Computed properties of Li2SnI4 (C2/m)

The starting structure is a calculated one from the Alexandria database (agm005876707).

Method
r2SCAN: meta-GGA DFT (our DFT code), gave the structure
HSE06: hybrid DFT (our DFT code), at the r2SCAN geometry
PBEsol: plane-wave DFT (our DFT code), relaxed for itself
HISS+SOC: hybrid DFT (our DFT code), at the r2SCAN geometry

Computing times, on virtual CPUs of a shared AMD EPYC server
Method | k-points | One run
r2SCAN (our DFT code) | 6×6×4 | 82 s on 1 CPU
PBEsol (our DFT code) | 6×6×4 | 38 s on 1 CPU
SCAN (VASP) | 6×6×4 | not given
HSE06 (our DFT code) | 4×4×2 | 72 s on 1 CPU
HISS+SOC (our DFT code) | 4×4×2 | 2.8 min on 4 CPUs
One run is the wall time to compute the 7-atom cell from scratch, at fixed geometry with those k-points, plus any analysis of its bands, orbitals and charges, which differs between methods.

The formation energy's elemental references include the I2 molecule. HISS is a doubly range-separated hybrid on PBE, with exact exchange only at middle range.

Properties
Property | Method and value
Band gap (eV) | r2SCAN gives 2.44, HSE06 gives 2.81, PBEsol gives 1.83, HISS+SOC gives 2.84
Formation energy (eV/atom) | r2SCAN gives −1.131, PBEsol gives −1.061
Volume per atom (Å³) | r2SCAN gives 37.46, PBEsol gives 34.92
Mean static permittivity | r2SCAN gives 16.9
Harmonic-mean electron mass (m_e) | r2SCAN gives 0.455, PBEsol gives 0.334
Harmonic-mean hole mass (m_e) | r2SCAN gives 0.75, PBEsol gives 0.53

In r2SCAN the gap is indirect; the valence edge is mainly I p and Sn s; the conduction edge is mainly Sn p. PBEsol in the program GPAW has no result, as it relaxes the parent to another structure. PBEsol in the program Quantum ESPRESSO has no result, as it relaxes the parent to another structure.

Stability
At 0 K, r2SCAN finds no imaginary vibration at the zone centre, though PBEsol finds almost no stiffness against one strain.

Structure
The crystal is monoclinic, C2/m (No. 12), with a = 14.913 Å, b = 4.656 Å, c = 7.768 Å, β = 103.5°. Its sites are Li 4i (0.3209, 0, 0.408); Sn 2a (0, 0, 0); I 4i (0.1290, 0, 0.396), 4i (0.3730, 0, 0.092). Li has 4 I at 2.74 to 2.84 Å; Sn has 6 I at 3.19 to 3.22 Å.